Cubic AgPdAl2 from first principles

This crystal was built from LiPdAl2 (Fm-3m) by replacing Li by Ag.

Structure relaxed by PBE in the program VASP. Relaxed separately: the machine-learned potential PET-OMAD-S.

Computing times, on virtual CPUs of a shared server
Method | k-points | Work | Runs | Total CPU time
PBE (VASP) | 11×11×11 | 5 cells of 4 atoms, relaxed, some with phonons and elastic constants | 69 | 98 min
PET-OMAD-S | n/a | 5 cells of 4 atoms, relaxed, some with phonons and elastic constants | 64 | 0.6 min
This crystal was computed as one of a series. A total includes any relaxation, mostly from another method's geometry, and further runs for band edges, spin states, other properties or references, whose cells and meshes can differ.

The Fermi velocity is from interpolated bands, which at times puts it 10 to 20% too low. The density of states is a broadened average over interpolated bands, and can be 20% or more from the value at the Fermi level itself.

Property | Method and value
Formation energy (eV/atom) | PBE gives −0.442, PET-OMAD-S gives −0.456
Volume per atom (Å³) | PBE gives 15.40, PET-OMAD-S gives 14.88
Bulk modulus (GPa) | PBE gives 127, PET-OMAD-S gives 128
Density of states at E_F (states/eV per atom) | PBE gives 0.21
Shear modulus (GPa) | PBE gives 35, PET-OMAD-S gives 28
Highest phonon at Γ (cm⁻¹) | PBE gives 242, PET-OMAD-S gives 249
Mean Fermi velocity (10⁵ m/s) | PBE gives 12.5

It has no band gap in PBE.

At 0 K, PBE finds no imaginary vibration at the zone centre.

data_AgPdAl2
_symmetry_space_group_name_H-M 'Fm-3m'
_symmetry_Int_Tables_number 225
_cell_length_a 6.269
_cell_length_b 6.269
_cell_length_c 6.269
_cell_angle_alpha 90
_cell_angle_beta 90
_cell_angle_gamma 90
loop_
_atom_site_label
_atom_site_fract_x
_atom_site_fract_y
_atom_site_fract_z
Ag1 0 0 0
Al1 0.25 0.25 0.25
Pd1 0 0 0.5